Crystal record: Pb2Ge5Si5 (P3m1)

Pb2Ge5Si5 was modelled from Sn2Ge5Si5 (P3m1; itself made from Si by substitution) by replacing Sn by Pb.

GPAW relaxed the cell in PBE, with GPAW's PBE PAW data sets, plane waves to 550 eV, Gaussian smearing of 0.1 eV. A copy was also relaxed with the machine-learned potential MACE-MPA-0.

Computing times, on virtual CPUs of a shared server
Method | k-points | One run
PBE (GPAW) | 8×8×2 | 2.3 min on 8 CPUs
r2SCAN (VASP) | 8×8×2 | not given
MACE-MPA-0 | n/a | under 1 s on 1 CPU
One run is the wall time to compute the 12-atom cell from scratch, at fixed geometry with those k-points, plus any analysis of its bands, orbitals and charges, which differs between methods.

The density of states is a broadened average over interpolated bands, and can be 20% or more from the value at the Fermi level itself.

The crystal is trigonal (P3m1). Its primitive cell in extended XYZ format, in Å:
12
Lattice="2.0632 3.5736 0 2.0632 -3.5736 0 0 0 -20.4293" pbc="T T T"
Si 0 0 -18.188
Si 2.063 1.191 -11.074
Si 0 0 -7.317
Si 0 0 -4.966
Si 2.063 -1.191 -1.768
Ge 2.063 1.191 -18.935
Ge 2.063 -1.191 -14.307
Ge 2.063 -1.191 -11.816
Ge 2.063 -1.191 -4.21
Ge 2.063 1.191 -1.02
Pb 0 0 -15.489
Pb 2.063 1.191 -8.378

Method | Formation energy (eV/atom) | Volume per atom (Å³) | Bulk modulus (GPa) | Density of states within 0.4 eV of E_F (states/eV per atom)
PBE | 0.207 | 25.10 | n/a | 0.12
MACE-MPA-0 | 0.190 | 24.56 | 62 | n/a

It has no band gap in PBE.

At 0 K, MACE-MPA-0 finds no imaginary vibration in a supercell of 48 atoms. In PBE it is unstable against its elements.